Hexagonal Y3Pt2Ag3 from first principles

This crystal was modelled from Y3Pt2Au3 (P-62m) by replacing Au by Ag.

r2SCAN: meta-GGA DFT (VASP), gave the structure
HSE06: hybrid DFT (VASP), at the r2SCAN geometry
PBEsol: plane-wave DFT (VASP), relaxed for itself
SevenNet-0: machine-learned potential, relaxed for itself

Computing times, on virtual CPUs of a shared Intel Xeon server
Method | k-points | One run
r2SCAN (VASP) | 6×6×10 | not given
r2SCAN (GPAW) | 6×6×10 | 3 min on 8 CPUs
PBEsol (VASP) | 6×6×10 | not given
TPSS (VASP) | 6×6×10 | not given
HSE06 (VASP) | 6×6×8 | not given
SevenNet-0 | n/a | under 1 s on 1 CPU
One run is the wall time to compute the 8-atom cell from scratch, at fixed geometry with those k-points, plus any analysis of its bands, orbitals and charges, which differs between methods. HSE06 (VASP) takes its exact exchange from every second k-point along each axis.

HSE06 tends to make a metal's bands too wide and its moments too large, so a GGA is often nearer to measurement. The density of states is a broadened average over interpolated bands, and can be 20% or more from the value at the Fermi level itself.

Method | Formation energy (eV/atom) | Volume per atom (Å³) | Bulk modulus (GPa) | Density of states at E_F (states/eV per atom)
r2SCAN | −0.806 | 21.86 | n/a | 0.66
HSE06 | n/a | n/a | n/a | 0.54
PBEsol | −0.732 | 21.10 | n/a | 0.68
SevenNet-0 | −0.775 | 22.45 | 83 | n/a

It has no band gap in r2SCAN. It has none in HSE06 either.

At 0 K, SevenNet-0 finds no imaginary vibration in a supercell of 16 atoms.

The crystal is hexagonal, P-62m (No. 189), with a = 7.399 Å, c = 3.688 Å. Its sites are Y 3f (0, 0.5876, 0); Pt 2d (1/3, 2/3, 1/2); Ag 3g (0, 0.2245, 1/2).